Orthorhombic Hf3Ru2CoAs3 from first principles

The starting structure is that of HfRuAs (P-62m), with 1/3 of the Ru replaced by Co in one ordered arrangement.

The geometry is from PBE (VASP, 450 eV cutoff) under symmetry constraints. Single-point runs followed with r2SCAN (VASP). Values from the machine-learned potential MACE-MPA-0 follow a separate relaxation.

Computing times, on virtual CPUs of a shared server
Method | k-points | One run
PBE (VASP) | 8×6×6 | 3.3 min on 4 CPUs
r2SCAN (VASP) | 8×6×6 | 5.6 min on 16 CPUs
MACE-MPA-0 | n/a | under 1 s on 1 CPU
One run is the wall time to compute the 9-atom cell from scratch, at fixed geometry with those k-points, plus any analysis of its bands, orbitals and charges, which differs between methods.

The density of states is a broadened average over interpolated bands, and can be 20% or more from the value at the Fermi level itself. The properties listed below are for a state with no moment on Co.

The crystal is orthorhombic (Amm2). Its primitive cell in POSCAR format:
Hf3Ru2CoAs3
1.0
3.9129 0 0
0 -5.6868 -3.2124
0 5.6868 -3.2124
Co As Ru Hf
1 3 2 3
Direct
0 0.248 0.248
0 0.3276 0.6527
0 0.6527 0.3276
0.5 0.023 0.023
0 0.7549 0.9977
0 0.9977 0.7549
0.5 0.5891 0.5891
0.5 0.4166 0.9904
0.5 0.9904 0.4166

At 0 K, MACE-MPA-0 finds no imaginary vibration in a supercell of 72 atoms.

Property | PBE | MACE-MPA-0 | r2SCAN
Formation energy (eV/atom) | −0.756 | −0.775 | n/a
Volume per atom (Å³) | 15.89 | 15.87 | n/a
Bulk modulus (GPa) | n/a | 206 | n/a
Density of states at E_F (states/eV per atom) | 0.53 | n/a | 0.46

It has no band gap in PBE, and the states at the Fermi level are mainly Ru d, Co d and Hf d.